Crystal record: Sc4Au3Ge (R-3m)

The starting structure is a calculated one from the Alexandria database (agm005916277).

Structure relaxed by r2SCAN in our DFT code. Also run on that structure: the hybrid HSE06 (our DFT code). Relaxed separately: PBEsol (our DFT code) and the machine-learned potential PET-MAD-S 1.6.

Computing times, on virtual CPUs of a shared AMD EPYC server
Method | k-points | One run
r2SCAN (our DFT code) | 8×8×8 | 68 s on 1 CPU
r2SCAN (VASP) | 8×8×8 | not given
PBEsol (our DFT code) | 8×8×8 | 47 s on 1 CPU
TASK (VASP) | 8×8×8 | not given
r2SCAN+SOC (our DFT code) | 8×8×8 | 93 s on 2 CPUs
HSE06 (our DFT code) | 8×8×8 | 48 s on 12 CPUs
PET-MAD-S 1.6 | n/a | under 1 s on 1 CPU
One run is the wall time to compute the 8-atom cell from scratch, at fixed geometry with those k-points, plus any analysis of its bands, orbitals and charges, which differs between methods.

HSE06 tends to make a metal's bands too wide and its moments too large, so a GGA is often nearer to measurement. The density of states is a broadened average over interpolated bands, and can be 20% or more from the value at the Fermi level itself.

Trigonal, R-3m (No. 166, hexagonal axes), with a = 4.754 Å, c = 23.706 Å
Sc 6c (0, 0, 0.1261), 6c (0, 0, 0.3772)
Ge 3b (0, 0, 1/2)
Au 3a (0, 0, 0), 6c (0, 0, 0.2592)

Property | r2SCAN | HSE06 | PBEsol | PET-MAD-S 1.6
Formation energy (eV/atom) | −0.847 | n/a | −0.811 | −0.825
Volume per atom (Å³) | 19.33 | n/a | 18.81 | 19.32
Bulk modulus (GPa) | n/a | n/a | 108 | 92
Density of states at E_F (states/eV per atom) | 0.55 | 0.37 | 0.77 | n/a
Shear modulus (GPa) | n/a | n/a | 14 | 26
Highest phonon at Γ (cm⁻¹) | n/a | n/a | 220 | 223

It has no band gap in r2SCAN, and the states at the Fermi level are mainly Sc d. It has none in HSE06 either.

At 0 K, PBEsol finds no imaginary vibration at the zone centre.